Relaxed structures: Y2C2Se

In Y2C2Se, one Y atom in 12 was replaced by Zr or Ta. All runs used one cell of 30 atoms, in which the atoms and the lattice relaxed.

Y2C2Se (P-1), relaxed in PBEsol (our DFT code):
{"group": "P-1", "cell": {"a": 3.96, "b": 6.777, "c": 7.014, "alpha": 77.45, "beta": 73.75, "gamma": 89.89}, "sites": [["C", "2i", 0.1481, 0.9666, 0.4506], ["C", "2i", 0.4003, 0.4657, 0.4518], ["Se", "2i", 0.2946, 0.7494, 0.0007], ["Y", "2i", 0.037, 0.3573, 0.2863], ["Y", "2i", 0.3238, 0.1407, 0.7142]]}

Y2C2Se (P-1), relaxed in r2SCAN (our DFT code):
{"group": "P-1", "cell": {"a": 4.019, "b": 6.854, "c": 7.1, "alpha": 77.69, "beta": 73.63, "gamma": 89.94}, "sites": [["C", "2i", 0.1459, 0.9663, 0.4527], ["C", "2i", 0.4007, 0.4659, 0.4534], ["Se", "2i", 0.2836, 0.7498, 0.0003], ["Y", "2i", 0.0422, 0.3589, 0.2881], ["Y", "2i", 0.3305, 0.1401, 0.7123]]}

Y2C2Se (P-1), relaxed in r2SCAN-L (VASP):
{"group": "P-1", "cell": {"a": 4.01, "b": 6.836, "c": 7.081, "alpha": 77.64, "beta": 73.64, "gamma": 89.92}, "sites": [["C", "2i", 0.1466, 0.9662, 0.4519], ["C", "2i", 0.4007, 0.4657, 0.4528], ["Se", "2i", 0.2846, 0.7497, 0.0004], ["Y", "2i", 0.0413, 0.3586, 0.288], ["Y", "2i", 0.3295, 0.1401, 0.7124]]}

Y2C2Se (P-1), relaxed in HSE06 (our DFT code):
{"group": "P-1", "cell": {"a": 4.006, "b": 6.844, "c": 7.08, "alpha": 77.7, "beta": 73.69, "gamma": 89.86}, "sites": [["C", "2i", 0.1469, 0.4673, 0.4531], ["C", "2i", 0.3995, 0.966, 0.4544], ["Se", "2i", 0.2835, 0.2494, 0.0007], ["Y", "2i", 0.0396, 0.8587, 0.2893], ["Y", "2i", 0.329, 0.639, 0.7114]]}

Zr substituting for Y in Y2C2Se (P-1), 1 in 12, relaxed in PBEsol (our DFT code):
30
Lattice="1.5294 -3.905 -6.5073 -5.247 1.9881 -6.5257 6.7642 5.8799 -0.0201" pbc="T T T"
C -0.79 0.602 -12.811
Y -2.03 -1.176 -12.077
Se 2.694 2.785 -11.415
Y 0.611 0.785 -10.737
C -0.712 -1.439 -9.976
C -0.648 2.516 -10.032
C -1.511 -0.48 -9.562
Y -2.796 1.296 -8.907
Y 3.967 3.194 -8.811
Se 1.91 5.123 -8.16
Se 1.914 1.152 -8.063
Y -0.203 3.222 -7.598
Y -0.207 -0.741 -7.451
C -1.512 1.496 -6.777
C 5.292 3.395 -6.718
C -2.251 0.531 -6.293
C 4.493 2.418 -6.265
Y 3.243 4.61 -5.594
Zr 3.37 0.81 -5.472
Se 1.151 2.733 -4.965
Se 1.216 -1.048 -4.93
Y -0.949 0.725 -4.176
Y 5.867 2.701 -4.233
C 4.565 4.443 -3.491
C 3.695 1.46 -3.143
C 3.734 5.362 -3.048
Y 2.424 3.179 -2.33
Se 0.363 1.156 -1.625
Y 5.046 5.183 -0.925
C 3.753 3.448 -0.211

Zr substituting for Y in Y2C2Se (P-1), 1 in 12, relaxed in r2SCAN (our DFT code):
30
Lattice="1.5156 -4.0122 -6.6013 -5.2828 2.0202 -6.626 6.791 6.0244 0.0104" pbc="T T T"
C -0.78 0.547 -13.016
Y -2.034 -1.234 -12.277
Se 2.666 2.884 -11.543
Y 0.558 0.806 -10.885
C -0.703 2.539 -10.177
C -0.761 -1.502 -10.117
C -1.513 -0.515 -9.7
Y -2.806 1.278 -9.045
Y 3.979 3.251 -8.903
Se 1.878 5.2 -8.266
Se 1.907 1.114 -8.188
Y -0.214 3.22 -7.716
Y -0.238 -0.807 -7.531
C -1.541 1.503 -6.88
C 5.257 -0.484 -6.789
C 5.27 3.485 -6.782
C -2.257 0.532 -6.381
C 4.496 2.479 -6.325
Y 3.252 4.739 -5.695
Zr 3.382 0.89 -5.526
Se 1.217 -1.05 -4.992
Se 1.141 2.847 -5.018
Y 5.838 2.794 -4.272
Y -0.975 0.753 -4.224
C 4.523 4.56 -3.527
C 3.727 1.492 -3.176
C 3.773 5.509 -3.044
Y 2.454 3.21 -2.36
Se 0.36 1.121 -1.645
Y 5.015 5.315 -0.855

Zr substituting for Y in Y2C2Se (P-1), 1 in 12, relaxed in HSE06 (our DFT code):
30
Lattice="1.5127 -4.0017 -6.5983 -5.259 2.0095 -6.6166 6.7711 6.011 0.0073" pbc="T T T"
C -0.769 0.528 -13.031
Y -2.012 -1.223 -12.267
Se 2.687 2.871 -11.514
Y 0.563 0.822 -10.929
C -0.691 2.545 -10.185
C -0.76 -1.516 -10.094
C -1.494 -0.51 -9.712
Y -2.778 1.296 -9.089
Y 3.979 3.244 -8.87
Se 1.889 5.202 -8.256
Se 1.903 1.118 -8.181
Y -0.204 3.215 -7.739
Y -0.23 -0.818 -7.54
Y 6.508 1.304 -7.406
C -1.554 1.479 -6.903
C 5.268 3.488 -6.777
C -2.222 0.528 -6.347
C 4.479 2.489 -6.315
Y 3.25 4.682 -5.701
Zr 3.36 0.931 -5.517
Se 1.219 -1.042 -5.004
Se 1.123 2.821 -5.023
Y 5.82 2.783 -4.283
Y -0.982 0.719 -4.176
C 4.492 4.541 -3.527
C 3.712 1.497 -3.178
C 3.774 5.486 -3.018
Y 2.448 3.193 -2.311
Se 0.354 1.1 -1.644
C 3.754 3.509 -0.178

Ta substituting for Y in Y2C2Se (P-1), 1 in 12, relaxed in PBEsol (our DFT code):
30
Lattice="1.5303 -3.8671 -6.435 -5.2775 1.9807 -6.4677 6.7997 5.8427 -0.0238" pbc="T T T"
C -0.892 0.714 -12.645
Y -2.065 -1.124 -11.946
Se 2.705 2.78 -11.312
Y 0.632 0.786 -10.666
C -0.636 2.513 -9.975
C -0.716 -1.408 -9.87
C -1.563 -0.484 -9.466
Y -2.851 1.285 -8.819
Y 3.956 3.158 -8.718
Se 1.922 5.092 -8.074
Se 1.912 1.14 -7.935
Y -0.208 3.194 -7.584
Y -0.251 -0.752 -7.379
C -1.531 1.509 -6.722
C 5.297 -0.406 -6.617
C 5.289 3.333 -6.631
C -2.282 0.554 -6.231
C 4.491 2.349 -6.167
Y 3.253 4.608 -5.496
Ta 3.478 0.826 -5.364
Se 1.274 -0.948 -4.919
Se 1.205 2.669 -4.947
Y 5.924 2.706 -4.209
Y -0.941 0.739 -4.146
C 4.634 4.438 -3.445
C 3.687 1.449 -3.181
C 3.722 5.301 -3.027
Y 2.418 3.167 -2.277
Se 0.356 1.158 -1.607
Y 5.097 5.131 -0.958

Ta substituting for Y in Y2C2Se (P-1), 1 in 12, relaxed in r2SCAN (our DFT code):
30
Lattice="1.5478 -3.9262 -6.5103 -5.3357 2.0262 -6.552 6.8584 5.9278 -0.026" pbc="T T T"
C -0.901 0.744 -12.814
Y -2.075 -1.092 -12.093
Se 2.724 2.884 -11.449
Y 0.627 0.849 -10.82
C -0.66 2.578 -10.116
C -0.739 -1.425 -9.983
C -1.568 -0.491 -9.585
Y -2.879 1.284 -8.952
Y 3.986 3.168 -8.815
Se 1.941 5.143 -8.175
Se 1.914 1.122 -8.068
Y -0.21 3.221 -7.708
Y -0.262 -0.805 -7.468
C -1.57 1.535 -6.83
C 5.347 -0.427 -6.699
C 5.318 3.373 -6.706
C -2.275 0.585 -6.291
C 4.527 2.387 -6.224
Y 3.283 4.71 -5.555
Ta 3.525 0.883 -5.409
Se 1.281 -0.933 -4.976
Se 1.186 2.774 -5.007
Y 5.968 2.785 -4.268
Y -0.955 0.781 -4.171
C 4.675 4.53 -3.49
C 3.723 1.464 -3.219
C 3.751 5.372 -3.063
Y 2.438 3.184 -2.292
Se 0.36 1.127 -1.625
Y 5.128 5.18 -0.962

Ta substituting for Y in Y2C2Se (P-1), 1 in 12, relaxed in r2SCAN-L (VASP):
30
Lattice="1.5552 -3.9102 -6.4953 -5.3335 2.0114 -6.5264 6.8681 5.9022 -0.0306" pbc="T T T"
C -0.895 0.74 -12.77
Y -2.074 -1.093 -12.045
Se 2.737 2.861 -11.42
Y 0.636 0.83 -10.782
C -0.644 2.561 -10.075
C -0.715 -1.415 -9.961
C -1.575 -0.5 -9.554
Y -2.877 1.264 -8.904
Y 4.004 3.158 -8.796
Se 1.95 5.113 -8.153
Se 1.928 1.118 -8.043
Y -0.195 3.2 -7.675
Y -0.248 -0.802 -7.459
C -1.547 1.523 -6.797
C 5.372 -0.436 -6.687
C 5.346 3.354 -6.702
C -2.29 0.581 -6.28
C 4.534 2.381 -6.218
Y 3.293 4.687 -5.541
Ta 3.517 0.878 -5.397
Se 1.278 -0.94 -4.96
Se 1.2 2.76 -4.987
Y 5.985 2.77 -4.267
Y -0.943 0.785 -4.178
C 4.697 4.515 -3.486
C 3.725 1.453 -3.202
C 3.751 5.34 -3.061
Y 2.442 3.173 -2.282
Se 0.365 1.125 -1.621
Y 5.144 5.155 -0.977
